Relaxed structures: WMoSe4

Biaxial strain was applied to a sheet of WMoSe4 in its plane. Positive strain is tensile. Only the atoms relaxed in the strained cells.

A sheet of WMoSe4, +2% biaxial strain in its plane, relaxed in PBEsol (GPAW):
6
Lattice="3.3342 0 0 0 5.7765 0 0 0 16.3279" pbc="T T F"
Se 0 1.926 6.519
Se 1.667 4.815 6.519
Mo 1.667 0.968 8.164
W 0 3.846 8.164
Se 0 1.926 9.809
Se 1.667 4.815 9.809

A sheet of WMoSe4, +3% biaxial strain in its plane, relaxed in PBEsol (GPAW):
6
Lattice="3.3669 0 0 0 5.8332 0 0 0 16.3279" pbc="T T F"
Se 0 1.946 6.53
Se 1.683 4.861 6.531
Mo 1.683 0.978 8.164
W 0 3.883 8.164
Se 0 1.946 9.798
Se 1.683 4.861 9.797
